Relaxed structures: Mo2S3Se

In a sheet of Mo2S3Se, a fraction x of the Se atoms was replaced by Te. Every composition used one cell of 12 atoms with 2 of these sites, and the atoms and the in-plane lattice relaxed.

A sheet of Mo4S6TeSe, relaxed in PBEsol (Quantum ESPRESSO):
12
Lattice="5.5186 3.1947 0 -5.5186 3.1947 0 0 0 16.3312" pbc="T T F"
Te -0.972 4.792 6.313
Se -0.971 1.597 6.561
S -3.732 3.195 6.73
S 1.786 3.194 6.73
Mo 0.882 1.597 8.263
Mo -1.914 3.183 8.269
Mo 3.604 3.206 8.269
Mo 0.895 4.792 8.267
S -0.969 1.597 9.789
S -3.736 3.198 9.82
S 1.782 3.191 9.82
S -0.973 4.792 9.762
